Relaxed structures: PbTe2

One point defect at a time was put into PbTe2: Te vacancy; Pb-on-Te antisite; Pb vacancy. The perfect cell has 24 atoms. Its lattice was held, and the atoms relaxed.

PbTe2 (Pa-3), relaxed in LDA (VASP):
{"group": "Pa-3", "cell": {"a": 7.569}, "sites": [["Pb", "4a", 0, 0, 0], ["Te", "8c", 0.1052, 0.6052, 0.8948]]}

PbTe2 (Pa-3), relaxed in r2SCAN+rVV10+SOC (our DFT code):
{"group": "Pa-3", "cell": {"a": 7.681}, "sites": [["Pb", "4a", 0, 0, 0], ["Te", "8c", 0.1037, 0.6037, 0.8963]]}

A neutral Te vacancy in PbTe2 (Pa-3), 24-atom cell, relaxed in r2SCAN (our DFT code):
{"group": "R3", "cell": {"a": 10.952, "c": 26.827}, "sites": [["Pb", "3a", 0, 0, 0.0037], ["Pb", "3a", 0, 0, 0.4991], ["Pb", "9b", 0.0081, 0.5042, 0.5024], ["Pb", "9b", 0.0265, 0.5109, 0.9974], ["Te", "3a", 0, 0, 0.2851], ["Te", "3a", 0, 0, 0.7017], ["Te", "3a", 0, 0, 0.8047], ["Te", "9b", 0.0327, 0.2714, 0.0676], ["Te", "9b", 0.0357, 0.2697, 0.566], ["Te", "9b", 0.0978, 0.6918, 0.1009], ["Te", "9b", 0.1009, 0.692, 0.6016]]}

A neutral Te vacancy in PbTe2 (Pa-3), 24-atom cell, relaxed in PBEsol (our DFT code):
{"group": "R3", "cell": {"a": 10.79, "c": 26.43}, "sites": [["Pb", "3a", 0, 0, 0.005], ["Pb", "3a", 0, 0, 0.4994], ["Pb", "9b", 0.0029, 0.5014, 0.5026], ["Pb", "9b", 0.025, 0.5104, 0.9966], ["Te", "3a", 0, 0, 0.2809], ["Te", "3a", 0, 0, 0.7006], ["Te", "3a", 0, 0, 0.8055], ["Te", "9b", 0.0312, 0.272, 0.0678], ["Te", "9b", 0.0359, 0.2686, 0.5662], ["Te", "9b", 0.0953, 0.6886, 0.1011], ["Te", "9b", 0.0996, 0.6882, 0.6027]]}

A neutral Te vacancy in PbTe2 (Pa-3), 24-atom cell, relaxed in LDA (VASP):
{"group": "R3", "cell": {"a": 10.704, "c": 26.219}, "sites": [["Pb", "3a", 0, 0, 0.0061], ["Pb", "3a", 0, 0, 0.499], ["Pb", "9b", 0.0249, 0.5102, 0.996], ["Pb", "9b", 0.1666, 0.8319, 0.8368], ["Te", "3a", 0, 0, 0.277], ["Te", "3a", 0, 0, 0.7002], ["Te", "3a", 0, 0, 0.8061], ["Te", "9b", 0.029, 0.2714, 0.0681], ["Te", "9b", 0.0348, 0.2671, 0.566], ["Te", "9b", 0.094, 0.6881, 0.1009], ["Te", "9b", 0.0997, 0.6882, 0.6034]]}

A neutral Te vacancy in PbTe2 (Pa-3), 24-atom cell, relaxed in r2SCAN+rVV10+SOC (our DFT code):
{"group": "R3", "cell": {"a": 10.863, "c": 26.609}, "sites": [["Pb", "3a", 0, 0, 0.0042], ["Pb", "3a", 0, 0, 0.4983], ["Pb", "9b", 0.0036, 0.5019, 0.503], ["Pb", "9b", 0.0262, 0.5104, 0.9971], ["Te", "3a", 0, 0, 0.2839], ["Te", "3a", 0, 0, 0.7016], ["Te", "3a", 0, 0, 0.8055], ["Te", "9b", 0.0312, 0.2708, 0.0675], ["Te", "9b", 0.0347, 0.2675, 0.5658], ["Te", "9b", 0.0962, 0.6906, 0.1007], ["Te", "9b", 0.1006, 0.6914, 0.6022]]}

A neutral Pb-on-Te antisite in PbTe2 (Pa-3), 24-atom cell, relaxed in r2SCAN (our DFT code):
{"group": "R3", "cell": {"a": 10.952, "c": 26.827}, "sites": [["Pb", "3a", 0, 0, 0.0006], ["Pb", "3a", 0, 0, 0.1917], ["Pb", "3a", 0, 0, 0.4999], ["Pb", "9b", 0.0074, 0.5067, 0.0001], ["Pb", "9b", 0.1657, 0.3357, 0.8336], ["Te", "3a", 0, 0, 0.3007], ["Te", "3a", 0, 0, 0.7005], ["Te", "3a", 0, 0, 0.8029], ["Te", "9b", 0.0295, 0.2685, 0.0662], ["Te", "9b", 0.0298, 0.2654, 0.5665], ["Te", "9b", 0.0958, 0.6969, 0.1013], ["Te", "9b", 0.1002, 0.6951, 0.6002]]}

A neutral Pb-on-Te antisite in PbTe2 (Pa-3), 24-atom cell, relaxed in PBEsol (our DFT code):
{"group": "R3", "cell": {"a": 10.79, "c": 26.43}, "sites": [["Pb", "3a", 0, 0, 0.0014], ["Pb", "3a", 0, 0, 0.191], ["Pb", "3a", 0, 0, 0.4997], ["Pb", "9b", 0.0063, 0.5066, 0.9997], ["Pb", "9b", 0.1654, 0.3347, 0.8337], ["Te", "3a", 0, 0, 0.301], ["Te", "3a", 0, 0, 0.6994], ["Te", "3a", 0, 0, 0.8035], ["Te", "9b", 0.0272, 0.268, 0.066], ["Te", "9b", 0.0279, 0.2643, 0.5663], ["Te", "9b", 0.0948, 0.6949, 0.1015], ["Te", "9b", 0.1, 0.6931, 0.6007]]}

A neutral Pb-on-Te antisite in PbTe2 (Pa-3), 24-atom cell, relaxed in LDA (VASP):
{"group": "R3", "cell": {"a": 10.704, "c": 26.219}, "sites": [["Pb", "3a", 0, 0, 0.0016], ["Pb", "3a", 0, 0, 0.1906], ["Pb", "3a", 0, 0, 0.4996], ["Pb", "9b", 0.0056, 0.5065, 0.9996], ["Pb", "9b", 0.1658, 0.3357, 0.8337], ["Te", "3a", 0, 0, 0.3013], ["Te", "3a", 0, 0, 0.6996], ["Te", "3a", 0, 0, 0.8044], ["Te", "9b", 0.0261, 0.2678, 0.0658], ["Te", "9b", 0.0271, 0.2638, 0.5662], ["Te", "9b", 0.0942, 0.6941, 0.1015], ["Te", "9b", 0.0998, 0.6918, 0.6008]]}

A neutral Pb-on-Te antisite in PbTe2 (Pa-3), 24-atom cell, relaxed in r2SCAN+rVV10+SOC (our DFT code):
{"group": "R3", "cell": {"a": 10.863, "c": 26.609}, "sites": [["Pb", "3a", 0, 0, 0.0008], ["Pb", "3a", 0, 0, 0.1912], ["Pb", "3a", 0, 0, 0.4998], ["Pb", "9b", 0.0076, 0.5074, 0.0002], ["Pb", "9b", 0.1656, 0.3361, 0.8338], ["Te", "3a", 0, 0, 0.3014], ["Te", "3a", 0, 0, 0.6996], ["Te", "3a", 0, 0, 0.8029], ["Te", "9b", 0.0279, 0.264, 0.5665], ["Te", "9b", 0.0283, 0.2685, 0.0658], ["Te", "9b", 0.0956, 0.6962, 0.1016], ["Te", "9b", 0.1005, 0.6945, 0.6002]]}

A neutral Pb vacancy in PbTe2 (Pa-3), 24-atom cell, relaxed in r2SCAN (our DFT code):
{"group": "R-3", "cell": {"a": 10.952, "c": 26.827}, "sites": [["Pb", "3b", 0, 0, 0.5], ["Pb", "9d", 0, 0.5, 0.5], ["Pb", "9e", 0, 0.5, 0], ["Te", "6c", 0, 0, 0.1983], ["Te", "6c", 0, 0, 0.3007], ["Te", "18f", 0.0285, 0.2612, 0.0653], ["Te", "18f", 0.0334, 0.264, 0.5666]]}

A neutral Pb vacancy in PbTe2 (Pa-3), 24-atom cell, relaxed in PBEsol (our DFT code):
{"group": "R-3", "cell": {"a": 10.79, "c": 26.43}, "sites": [["Pb", "3b", 0, 0, 0.5], ["Pb", "9d", 0, 0.5, 0.5], ["Pb", "9e", 0, 0.5, 0], ["Te", "6c", 0, 0, 0.1976], ["Te", "6c", 0, 0, 0.3016], ["Te", "18f", 0.0252, 0.2534, 0.0631], ["Te", "18f", 0.0342, 0.2649, 0.5667]]}

A neutral Pb vacancy in PbTe2 (Pa-3), 24-atom cell, relaxed in LDA (VASP):
{"group": "R-3", "cell": {"a": 10.704, "c": 26.219}, "sites": [["Pb", "3b", 0, 0, 0.5], ["Pb", "9d", 0, 0.5, 0.5], ["Pb", "9e", 0, 0.5, 0], ["Te", "6c", 0, 0, 0.1973], ["Te", "6c", 0, 0, 0.3021], ["Te", "18f", 0.0231, 0.2487, 0.0617], ["Te", "18f", 0.0352, 0.2657, 0.5667]]}

A neutral Pb vacancy in PbTe2 (Pa-3), 24-atom cell, relaxed in r2SCAN+rVV10+SOC (our DFT code):
{"group": "R-3", "cell": {"a": 10.863, "c": 26.609}, "sites": [["Pb", "3b", 0, 0, 0.5], ["Pb", "9d", 0, 0.5, 0.5], ["Pb", "9e", 0, 0.5, 0], ["Te", "6c", 0, 0, 0.1979], ["Te", "6c", 0, 0, 0.3013], ["Te", "18f", 0.0268, 0.2559, 0.0639], ["Te", "18f", 0.0339, 0.264, 0.5665]]}
